AgGa6Sn (Cmmm)

This crystal was derived from AgGa6Sn (P4/mmm) by rearranging the Ag and Sn atoms into a pattern of space group Cmmm.

Method
Structure relaxed by PBEsol in the program GPAW. Relaxed separately: the machine-learned potential MACE-MPA-0.

Computing times, on virtual CPUs of a shared Intel Xeon server
Method | k-points | One run
PBEsol (GPAW) | 6×4×6 | 4.7 min on 8 CPUs
MACE-MPA-0 | n/a | under 1 s on 1 CPU
One run is the wall time to compute the 24-atom cell from scratch, at fixed geometry with those k-points, plus any analysis of its bands, orbitals and charges, which differs between methods.

A machine-learned potential finds that this structure, once disturbed, distorts and gains at least 6 meV per atom. The density of states is a broadened average over interpolated bands, and can be 20% or more from the value at the Fermi level itself. The k-mesh alone can make changes of about 3% in the density of states, so its trend here is hardly resolved.

Structure
{"space_group": "Cmmm (No. 65)", "abc_angstrom": [6.048, 18.398, 8.083], "angles": [90, 90, 90], "sites": [["Ga", "4i", 0, 0.1616, 0], ["Ga", "2b", 0, 0.5, 0], ["Ga", "4j", 0, 0.1569, 0.5], ["Ga", "2c", 0, 0.5, 0.5], ["Ga", "8m", 0.25, 0.25, 0.2143], ["Ga", "16r", 0.257, 0.0829, 0.2566], ["Ag", "4i", 0, 0.3441, 0], ["Sn", "2a", 0, 0, 0], ["Sn", "4j", 0, 0.3179, 0.5], ["Ag", "2d", 0, 0, 0.5]]}

Properties
Property | Method and value
Formation energy (eV/atom) | PBEsol gives 0.017, MACE-MPA-0 gives 0.030
Volume per atom (Å³) | PBEsol gives 18.74, MACE-MPA-0 gives 20.01
Density of states within 0.4 eV of E_F (states/eV per atom) | PBEsol gives 0.37

It has no band gap in PBEsol, and the states at the Fermi level are mainly Ga p and Ga s.

Stability
At 0 K, MACE-MPA-0 finds a vibration that is very soft or unstable. In PBEsol another ordering, of space group Cmmm, lies 4 meV/atom lower.